Orthorhombic Ga3BP4 from first principles

The starting structure is that of GaP (F-43m), with 1/4 of the Ga replaced by B in one ordered arrangement.

How was it computed?
Our DFT code relaxed the cell in r2SCAN, with our DFT code's soft PAW datasets, plane waves to 500 eV, Gaussian smearing of 0.1 eV. That geometry also served for the hybrid HSE06 (VASP).

Computing times, on virtual CPUs of a shared AMD EPYC server
Method | k-points | One run
r2SCAN (our DFT code) | 10×5×7 | 92 s on 1 CPU
r2SCAN+SOC (our DFT code) | 10×5×7 | 4.6 min on 2 CPUs
HSE12s (our DFT code) | 6×3×4 | 2.2 min on 1 CPU
HSE06 (VASP) | 6×3×4 | not given
One run is the wall time to compute the 8-atom cell from scratch, at fixed geometry with those k-points, plus any analysis of its bands, orbitals and charges, which differs between methods.

The formation energy's elemental references include orthorhombic P. For the thermal conductivity, force constants were fitted to randomly displaced supercells, with k-meshes of their own, for the phonons' Boltzmann equation with three-phonon, four-phonon and isotope scattering. The crystal is perfect, ordered and at its 0 K volume, and conduction and scattering by electrons are left out. With r2SCAN or PBEsol, half of about 90 measured crystals came within a fifth and nine in ten within a factor of 2, not counting the softest and most anharmonic, for which no value is given. A random alloy can conduct several times less than an ordered one, and tens of times less if its masses differ widely. A learned potential lacks long-range dipole forces, and is typically 10 to 25% from DFT.

What does the calculation predict?
Property | r2SCAN | HSE06
Band gap (eV) | 1.15 | 1.62
Formation energy (eV/atom) | −0.388 | n/a
Volume per atom (Å³) | 17.86 | n/a
Mean lattice thermal conductivity at 300 K (W/(m K)) | 40.9 | n/a

In r2SCAN the gap is nearly direct; the valence edge is mainly P p; the conduction edge is mainly B p, Ga p and P s. The tight-binding model GFN1-xTB disagrees on the volume per atom, giving 19.72 Å³. Local-orbital PBEsol in the program CP2K has no result, as it failed a test of convergence. The cohesive energies that follow leave out zero-point motion and spin-orbit coupling. Auxiliary-field quantum Monte Carlo (AFQMC, in our DFT code with VASP) gives a cohesive energy of 4.01 ± 0.11 eV/atom at the r2SCAN geometry, while PBEsol gives 4.23, r2SCAN gives 3.92, Hartree-Fock gives 2.22 and the RPA on Hartree-Fock's orbitals gives 3.62.

What is known of its stability?
At 0 K, r2SCAN finds no imaginary vibration at the zone centre.

Where are the atoms?
data_Ga3BP4
_symmetry_space_group_name_H-M 'Pmm2'
_symmetry_Int_Tables_number 25
_cell_length_a 3.672
_cell_length_b 7.39
_cell_length_c 5.265
_cell_angle_alpha 90
_cell_angle_beta 90
_cell_angle_gamma 90
loop_
_atom_site_label
_atom_site_fract_x
_atom_site_fract_y
_atom_site_fract_z
B1 0.5 0 0.5108
P1 0 0.5 0.2281
P2 0 0 0.3044
P3 0.5 0.2216 0.7291
Ga1 0 0.2314 0.0009
Ga2 0.5 0.5 0.4966